Relaxed structures: SrMoO3

In SrMoO3, every Sr atom was replaced by Ca or Pb. Each began in the structure of SrMoO3, and the atoms and the lattice relaxed within its symmetry.

SrMoO3 (Pm-3m), unstable to distortion according to a learned potential, relaxed in PBEsol+U (VASP):
{"group": "Pm-3m", "cell": {"a": 3.965}, "sites": [["Mo", "1a", 0, 0, 0], ["O", "3d", 0, 0, 0.5], ["Sr", "1b", 0.5, 0.5, 0.5]]}

CaMoO3 (Pm-3m), unstable to distortion according to a learned potential, relaxed in PBEsol (GPAW):
{"group": "Pm-3m", "cell": {"a": 3.909}, "sites": [["Ca", "1b", 0.5, 0.5, 0.5], ["Mo", "1a", 0, 0, 0], ["O", "3d", 0, 0, 0.5]]}

CaMoO3 (Pm-3m), unstable to distortion according to a learned potential, relaxed in PBEsol+U (VASP):
{"group": "Pm-3m", "cell": {"a": 3.922}, "sites": [["Ca", "1b", 0.5, 0.5, 0.5], ["Mo", "1a", 0, 0, 0], ["O", "3d", 0, 0, 0.5]]}

CaMoO3 (Pm-3m), held on the lattice of SrMoO3, relaxed in PBEsol (GPAW):
{"group": "Pm-3m", "cell": {"a": 3.95}, "sites": [["Ca", "1b", 0.5, 0.5, 0.5], ["Mo", "1a", 0, 0, 0], ["O", "3d", 0, 0, 0.5]]}

CaMoO3 (Pm-3m), held on the lattice of SrMoO3, relaxed in PBEsol+U (VASP):
{"group": "Pm-3m", "cell": {"a": 3.965}, "sites": [["Ca", "1b", 0.5, 0.5, 0.5], ["Mo", "1a", 0, 0, 0], ["O", "3d", 0, 0, 0.5]]}

CaMoO3 (Pm-3m), held on the lattice of SrMoO3, relaxed in r2SCAN (VASP):
{"group": "Pm-3m", "cell": {"a": 3.977}, "sites": [["Ca", "1b", 0.5, 0.5, 0.5], ["Mo", "1a", 0, 0, 0], ["O", "3d", 0, 0, 0.5]]}
